Ho3Mn4Ge6 (I4/mmm)

The starting structure is that of Zr3Cu4Si6 (I4/mmm), with Zr replaced by Ho, Cu replaced by Mn, and Si replaced by Ge.

VASP relaxed the atoms and the lattice in PBE, with PBE PAW potentials (Mn_pv, Ge_d, Ho_3), a 520 eV cutoff, Gaussian smearing of 0.1 eV and 7×7×1 k-points along the computed cell's own vectors. The spins are collinear and spin–orbit coupling is left out, so no moment has an orbital part. An atom's moment is the part within a sphere round it, so the atoms' moments needn't add up to the cell's. In a test, such moments on V to Ni lay typically 0.2 to 0.4 μB from measured ordered moments. In a test, a search of spin orders like the one below ended with antiparallel spins for three in four known antiferromagnets, and with parallel ones for seven in eight ferromagnets.

Computing times, on virtual CPUs of a shared Intel Xeon server
Method | k-points | Work | Runs | Total CPU time
PBE (VASP) | 7×7×1 | 1 cell of 26 atoms, relaxed | 8 | 7 h
A total includes any relaxation, mostly from another method's geometry, and further runs for band edges, spin states, other properties or references, whose cells and meshes can differ.

The 4f electrons of Ho are frozen in the core, as in Ho³⁺, so no computed moment includes theirs. By Hund's rules the free ion has 10 μB, from spin and orbit together, and a crystal's field can lower that. The PBE formation energy is against the pure elements, each relaxed by the same method, and has no fitted corrections. In a test on known compounds, such values lay typically 0.05 eV per atom from measured enthalpies, and over 0.18 in one case of ten. It doesn't show whether the crystal is stable against other compounds.

The crystal is tetragonal (I4/mmm). Its 26-atom cell in extended XYZ format, in Å:
26
Lattice="0 -3.9146 0 -3.9146 0 0 0 0 -30.6087" pbc="T T T"
Mn -1.957 0 -2.723
Mn 0 -1.957 -2.723
Mn 0 -1.957 -12.581
Mn -1.957 0 -12.581
Mn 0 -1.957 -18.028
Mn -1.957 0 -18.028
Mn -1.957 0 -27.886
Mn 0 -1.957 -27.886
Ge -1.957 0 -7.652
Ge 0 -1.957 -7.652
Ge 0 0 -14.015
Ge -1.957 -1.957 -1.29
Ge -1.957 -1.957 -11.098
Ge 0 0 -4.206
Ge 0 -1.957 -22.957
Ge -1.957 0 -22.957
Ge -1.957 -1.957 -29.319
Ge 0 0 -16.594
Ge 0 0 -26.402
Ge -1.957 -1.957 -19.511
Ho 0 0 0
Ho 0 0 -10.02
Ho -1.957 -1.957 -5.284
Ho -1.957 -1.957 -15.304
Ho -1.957 -1.957 -25.324
Ho 0 0 -20.589

Spin moments in μB, without the 4f electrons of Ho, in the same order of atoms:
PBE: 2.22 2.22 −2.22 −2.22 −2.22 −2.22 2.22 2.22 0.00 0.00 0.09 −0.09 0.09 −0.09 0.00 0.00 −0.09 0.09 −0.09 0.09 −0.12 0.09 −0.09 0.12 −0.09 0.09

Net spin moment of the 26-atom cell, without the 4f electrons of Ho: PBE gives 0.00 μB
Formation energy: PBE gives −0.462 eV/atom
Volume: PBE gives 18.04 Å³ per atom

In PBE the state given has antiparallel spins that cancel, and no gap or one of under 0.1 eV. Its spins started with sizes of 4 μB on Mn. The cell was doubled to hold this order. The crystal was first relaxed from a start with parallel spins, and two other patterns of signs were then tried at that geometry. The lower lay 3 meV per atom of Mn below the first state, so it was relaxed in its turn and is the one given. The first had parallel spins, with a net moment of 16.66 μB for this cell. So small a difference leaves the true order open. The relaxation kept the symmetry of the atoms and their starting spins. Any distortions of under 0.02 Å were then averaged out.